Relaxed structures: Sn3GeSi6

Shear strain was applied to Sn3GeSi6 between [0001] and [11-20]. The strain is the decrease of the right angle between them, in hundredths of a radian. Indices refer to the conventional cell of the ordered crystal (R3m). Only the atoms relaxed in the strained cells.

Sn3GeSi6 (R3m), relaxed in r2SCAN+D3(BJ)-ATM:
{"group": "R3m", "cell": {"a": 4.091, "c": 50.342}, "sites": [["Ge", "3a", 0, 0, 0.0524], ["Si", "3a", 0, 0, 0.0995], ["Si", "3a", 0, 0, 0.3005], ["Si", "3a", 0, 0, 0.503], ["Si", "3a", 0, 0, 0.6478], ["Si", "3a", 0, 0, 0.8503], ["Si", "3a", 0, 0, 0.8969], ["Sn", "3a", 0, 0, 0.2489], ["Sn", "3a", 0, 0, 0.4514], ["Sn", "3a", 0, 0, 0.6993]]}

Sn3GeSi6 (R3m), relaxed in HSEsol:
{"group": "R3m", "cell": {"a": 4.071, "c": 50.106}, "sites": [["Ge", "3a", 0, 0, 0.0523], ["Si", "3a", 0, 0, 0.0996], ["Si", "3a", 0, 0, 0.3005], ["Si", "3a", 0, 0, 0.503], ["Si", "3a", 0, 0, 0.6477], ["Si", "3a", 0, 0, 0.8503], ["Si", "3a", 0, 0, 0.8969], ["Sn", "3a", 0, 0, 0.2489], ["Sn", "3a", 0, 0, 0.4514], ["Sn", "3a", 0, 0, 0.6993]]}

Sn3GeSi6 (R3m), +1.12% shear strain between [0001] and [11-20], relaxed in r2SCAN:
10
Lattice="-0.0115 -2.0511 -3.5526 -0.023 -4.1021 0 -16.8174 1.9568 1.1842" pbc="T T T"
Ge -14.209 -4.183 -2.368
Si -11.827 -4.166 -2.368
Sn -4.288 -4.133 -2.368
Si -1.68 -4.112 -2.368
Sn -10.879 -2.116 -1.184
Si -8.27 -2.091 -1.184
Si -0.967 -2.06 -1.184
Sn -15.18 -0.079 0
Si -7.556 -0.039 0
Si -5.208 -0.03 0

Sn3GeSi6 (R3m), +1.12% shear strain between [0001] and [11-20], relaxed in PBEsol:
10
Lattice="-0.0115 -2.0451 -3.5422 -0.0229 -4.0901 0 -16.7698 1.9511 1.1807" pbc="T T T"
Ge -14.165 -4.17 -2.362
Si -11.789 -4.154 -2.361
Sn -4.274 -4.122 -2.361
Si -1.674 -4.1 -2.361
Sn -10.826 -2.11 -1.181
Si -8.226 -2.086 -1.181
Si -0.991 -2.054 -1.181
Sn -15.164 -0.078 0
Si -7.535 -0.039 0
Si -5.192 -0.03 0

Sn3GeSi6 (R3m), +1.12% shear strain between [0001] and [11-20], relaxed in r2SCAN+D3(BJ)-ATM:
10
Lattice="-0.0115 -2.0456 -3.5431 -0.0229 -4.0912 0 -16.7685 1.9516 1.181" pbc="T T T"
Ge -14.167 -4.171 -2.362
Si -11.793 -4.156 -2.362
Sn -4.275 -4.122 -2.362
Si -1.675 -4.101 -2.362
Sn -10.848 -2.111 -1.181
Si -8.248 -2.086 -1.181
Si -0.963 -2.054 -1.181
Sn -15.135 -0.078 0
Si -7.535 -0.039 0
Si -5.192 -0.03 0

Sn3GeSi6 (R3m), +1.12% shear strain between [0001] and [11-20], relaxed in HSEsol:
10
Lattice="-0.0114 -2.0353 -3.5252 -0.0228 -4.0706 0 -16.6906 1.9418 1.1751" pbc="T T T"
Ge -14.106 -4.151 -2.35
Si -11.736 -4.134 -2.35
Sn -4.252 -4.101 -2.35
Si -1.666 -4.079 -2.35
Sn -10.796 -2.1 -1.175
Si -8.21 -2.076 -1.175
Si -0.96 -2.043 -1.175
Sn -15.068 -0.079 0
Si -7.502 -0.04 0
Si -5.164 -0.029 0

Sn3GeSi6 (R3m), +2.25% shear strain between [0001] and [11-20], relaxed in r2SCAN:
10
Lattice="-0.0231 -2.0511 -3.5526 -0.0461 -4.1021 0 -16.8059 1.8617 1.1842" pbc="T T T"
Ge -14.232 -4.264 -2.369
Si -11.85 -4.231 -2.368
Sn -4.311 -4.165 -2.368
Si -1.703 -4.122 -2.369
Sn -10.89 -2.182 -1.184
Si -8.282 -2.132 -1.184
Si -0.979 -2.068 -1.184
Sn -15.18 -0.159 0
Si -7.556 -0.079 0
Si -5.208 -0.06 0

Sn3GeSi6 (R3m), +2.25% shear strain between [0001] and [11-20], relaxed in PBEsol:
10
Lattice="-0.023 -2.0451 -3.5422 -0.046 -4.0901 0 -16.7582 1.8563 1.1807" pbc="T T T"
Ge -14.188 -4.251 -2.362
Si -11.812 -4.218 -2.361
Sn -4.297 -4.153 -2.361
Si -1.697 -4.11 -2.362
Sn -10.838 -2.176 -1.18
Si -8.238 -2.126 -1.181
Si -1.002 -2.063 -1.181
Sn -15.164 -0.157 0
Si -7.535 -0.079 0
Si -5.192 -0.06 0

Sn3GeSi6 (R3m), +2.25% shear strain between [0001] and [11-20], relaxed in r2SCAN+D3(BJ)-ATM:
10
Lattice="-0.023 -2.0456 -3.5431 -0.046 -4.0912 0 -16.7569 1.8568 1.181" pbc="T T T"
Ge -14.19 -4.252 -2.362
Si -11.816 -4.221 -2.362
Sn -4.298 -4.154 -2.362
Si -1.698 -4.111 -2.362
Sn -10.859 -2.177 -1.181
Si -8.259 -2.126 -1.181
Si -0.975 -2.063 -1.181
Sn -15.135 -0.158 0
Si -7.535 -0.078 0
Si -5.192 -0.06 0

Sn3GeSi6 (R3m), +2.25% shear strain between [0001] and [11-20], relaxed in HSEsol:
10
Lattice="-0.0229 -2.0353 -3.5252 -0.0458 -4.0706 0 -16.6791 1.8474 1.1751" pbc="T T T"
Ge -14.129 -4.232 -2.35
Si -11.759 -4.198 -2.35
Sn -4.275 -4.132 -2.35
Si -1.689 -4.088 -2.35
Sn -10.808 -2.165 -1.175
Si -8.221 -2.117 -1.175
Si -0.971 -2.052 -1.175
Sn -15.068 -0.158 0
Si -7.502 -0.08 0
Si -5.164 -0.058 0

Sn3GeSi6 (R3m), +3.38% shear strain between [0001] and [11-20], relaxed in r2SCAN:
10
Lattice="-0.0347 -2.0511 -3.5526 -0.0693 -4.1021 0 -16.7943 1.7666 1.1842" pbc="T T T"
Ge -14.255 -4.345 -2.368
Si -11.873 -4.296 -2.368
Sn -4.334 -4.196 -2.368
Si -1.726 -4.131 -2.369
Sn -10.901 -2.248 -1.183
Si -8.293 -2.172 -1.185
Si -0.991 -2.077 -1.184
Sn -15.181 -0.239 -0.001
Si -7.556 -0.118 0
Si -5.208 -0.09 0

Sn3GeSi6 (R3m), +3.38% shear strain between [0001] and [11-20], relaxed in PBEsol:
10
Lattice="-0.0346 -2.0451 -3.5422 -0.0691 -4.0901 0 -16.7467 1.7615 1.1807" pbc="T T T"
Ge -14.211 -4.332 -2.362
Si -11.836 -4.281 -2.36
Sn -4.32 -4.185 -2.362
Si -1.721 -4.12 -2.362
Sn -10.849 -2.241 -1.18
Si -8.25 -2.167 -1.181
Si -1.013 -2.072 -1.181
Sn -15.164 -0.236 0
Si -7.535 -0.119 0
Si -5.192 -0.09 0

Sn3GeSi6 (R3m), +3.38% shear strain between [0001] and [11-20], relaxed in r2SCAN+D3(BJ)-ATM:
10
Lattice="-0.0346 -2.0456 -3.5431 -0.0691 -4.0912 0 -16.7454 1.7619 1.181" pbc="T T T"
Ge -14.213 -4.333 -2.362
Si -11.839 -4.285 -2.362
Sn -4.321 -4.185 -2.362
Si -1.721 -4.12 -2.362
Sn -10.87 -2.243 -1.181
Si -8.271 -2.167 -1.181
Si -0.987 -2.072 -1.181
Sn -15.136 -0.237 0
Si -7.535 -0.117 0
Si -5.192 -0.09 0

Sn3GeSi6 (R3m), +3.38% shear strain between [0001] and [11-20], relaxed in HSEsol:
10
Lattice="-0.0344 -2.0353 -3.5252 -0.0688 -4.0706 0 -16.6676 1.753 1.1751" pbc="T T T"
Si -11.782 -4.262 -2.35
Sn -4.298 -4.163 -2.35
Si -1.713 -4.097 -2.35
Ge -14.152 -4.313 -2.35
Sn -10.819 -2.23 -1.175
Si -8.233 -2.158 -1.175
Si -0.983 -2.06 -1.175
Sn -15.068 -0.238 0
Si -7.502 -0.12 0
Si -5.164 -0.088 0
